Relaxed structures: LuAlF6

In LuAlF6, a fraction x of the F atoms was replaced by H. Every composition used one cell of 8 atoms with 6 of these sites, and the atoms and the lattice relaxed.

LuAlF6 (Fm-3m), relaxed in PBEsol (GPAW):
{"group": "Fm-3m", "cell": {"a": 7.89}, "sites": [["Al", "4b", 0, 0, 0.5], ["F", "24e", 0, 0, 0.2695], ["Lu", "4a", 0, 0, 0]]}

LuAlF6 (Fm-3m), relaxed in r2SCAN (VASP):
{"group": "Fm-3m", "cell": {"a": 7.872}, "sites": [["Al", "4b", 0, 0, 0.5], ["F", "24e", 0, 0, 0.271], ["Lu", "4a", 0, 0, 0]]}

LuAlF6 (Fm-3m), relaxed in PBEsol+D3(BJ) (SIESTA):
{"group": "Fm-3m", "cell": {"a": 7.87}, "sites": [["Al", "4b", 0, 0, 0.5], ["F", "24e", 0, 0, 0.269], ["Lu", "4a", 0, 0, 0]]}

LuAlHF5 (I4mm), relaxed in PBEsol (GPAW):
{"group": "I4mm", "cell": {"a": 5.585, "c": 7.692}, "sites": [["Al", "2a", 0, 0, 0.4936], ["F", "2a", 0, 0, 0.7303], ["F", "8c", 0.2317, 0.2317, 0.4994], ["H", "2a", 0, 0, 0.2744], ["Lu", "2a", 0, 0, 0.0042]]}

LuAlHF5 (I4mm), relaxed in r2SCAN (VASP):
{"group": "I4mm", "cell": {"a": 5.571, "c": 7.67}, "sites": [["Al", "2a", 0, 0, 0.4943], ["F", "2a", 0, 0, 0.7294], ["F", "8c", 0.2298, 0.2298, 0.4988], ["H", "2a", 0, 0, 0.2753], ["Lu", "2a", 0, 0, 0.0059]]}

LuAlHF5 (I4mm), relaxed in PBEsol+D3(BJ) (SIESTA):
{"group": "I4mm", "cell": {"a": 5.577, "c": 7.656}, "sites": [["Al", "2a", 0, 0, 0.4919], ["F", "2a", 0, 0, 0.7303], ["F", "8c", 0.2323, 0.2323, 0.4999], ["H", "2a", 0, 0, 0.2734], ["Lu", "2a", 0, 0, 0.0046]]}

LuAlH4F2 (I4/mmm), relaxed in PBEsol (GPAW):
{"group": "I4/mmm", "cell": {"a": 5.291, "c": 7.927}, "sites": [["Al", "2b", 0, 0, 0.5], ["F", "4e", 0, 0, 0.2646], ["H", "8h", 0.2277, 0.2277, 0.5], ["Lu", "2a", 0, 0, 0]]}

LuAlH4F2 (I4/mmm), relaxed in r2SCAN (VASP):
{"group": "I4/mmm", "cell": {"a": 5.275, "c": 7.91}, "sites": [["Al", "2b", 0, 0, 0.5], ["F", "4e", 0, 0, 0.2673], ["H", "8h", 0.227, 0.227, 0.5], ["Lu", "2a", 0, 0, 0]]}

LuAlH4F2 (I4/mmm), relaxed in PBEsol+D3(BJ) (SIESTA):
{"group": "I4/mmm", "cell": {"a": 5.269, "c": 7.941}, "sites": [["Al", "2b", 0, 0, 0.5], ["F", "4e", 0, 0, 0.2635], ["H", "8h", 0.2285, 0.2285, 0.5], ["Lu", "2a", 0, 0, 0]]}

LuAlH5F (I4mm), unstable to distortion according to a learned potential, relaxed in PBEsol (GPAW) (doubtful: two programs disagree under PBEsol):
{"group": "I4mm", "cell": {"a": 5.292, "c": 7.743}, "sites": [["Al", "2a", 0, 0, 0.5077], ["F", "2a", 0, 0, 0.2653], ["H", "2a", 0, 0, 0.7288], ["H", "8c", 0.2284, 0.2284, 0.4999], ["Lu", "2a", 0, 0, 0.9987]]}

LuAlH5F (I4mm), unstable to distortion according to a learned potential, relaxed in r2SCAN (VASP) (doubtful: two programs disagree under PBEsol):
{"group": "I4mm", "cell": {"a": 5.281, "c": 7.718}, "sites": [["Al", "2a", 0, 0, 0.5057], ["F", "2a", 0, 0, 0.267], ["H", "2a", 0, 0, 0.7264], ["H", "8c", 0.2275, 0.2275, 0.5013], ["Lu", "2a", 0, 0, 0.9958]]}

LuAlH5F (I4mm), unstable to distortion according to a learned potential, relaxed in PBEsol+D3(BJ) (SIESTA):
{"group": "I4mm", "cell": {"a": 5.275, "c": 7.737}, "sites": [["Al", "2a", 0, 0, 0.5095], ["F", "2a", 0, 0, 0.2645], ["H", "2a", 0, 0, 0.7306], ["H", "8c", 0.2291, 0.2291, 0.4993], ["Lu", "2a", 0, 0, 0.9983]]}

LuAlH6 (Fm-3m), unstable to distortion according to a learned potential, relaxed in PBEsol (GPAW):
{"group": "Fm-3m", "cell": {"a": 7.497}, "sites": [["Al", "4b", 0, 0, 0.5], ["H", "24e", 0, 0, 0.2709], ["Lu", "4a", 0, 0, 0]]}

LuAlH6 (Fm-3m), unstable to distortion according to a learned potential, relaxed in r2SCAN (VASP):
{"group": "Fm-3m", "cell": {"a": 7.481}, "sites": [["Al", "4b", 0, 0, 0.5], ["H", "24e", 0, 0, 0.272], ["Lu", "4a", 0, 0, 0]]}

LuAlH6 (Fm-3m), unstable to distortion according to a learned potential, relaxed in PBEsol+D3(BJ) (SIESTA):
{"group": "Fm-3m", "cell": {"a": 7.48}, "sites": [["Al", "4b", 0, 0, 0.5], ["H", "24e", 0, 0, 0.27], ["Lu", "4a", 0, 0, 0]]}
